Relaxed structures: AlPd

One point defect at a time was put into AlPd: Pd-on-Al antisite; Pd vacancy. The perfect cell has 32 atoms. Its lattice was held, and the atoms relaxed.

A neutral Pd-on-Al antisite in AlPd (Pm-3m), 32-atom cell, relaxed in PBEsol (Quantum ESPRESSO):
{"group": "Fm-3m", "cell": {"a": 12.173}, "sites": [["Al", "4b", 0, 0, 0.5], ["Al", "8c", 0.25, 0.25, 0.25], ["Al", "24d", 0, 0.25, 0.25], ["Al", "24e", 0, 0, 0.2392], ["Pd", "4a", 0, 0, 0], ["Pd", "32f", 0.1223, 0.1223, 0.3777], ["Pd", "32f", 0.1317, 0.1317, 0.1317]]}

A neutral Pd vacancy in AlPd (Pm-3m), 32-atom cell, relaxed in PBEsol (Quantum ESPRESSO):
{"group": "Fm-3m", "cell": {"a": 12.173}, "sites": [["Al", "32f", 0.1217, 0.1217, 0.1217], ["Al", "32f", 0.1257, 0.1257, 0.3743], ["Pd", "4b", 0, 0, 0.5], ["Pd", "8c", 0.25, 0.25, 0.25], ["Pd", "24d", 0, 0.25, 0.25], ["Pd", "24e", 0, 0, 0.2499]]}
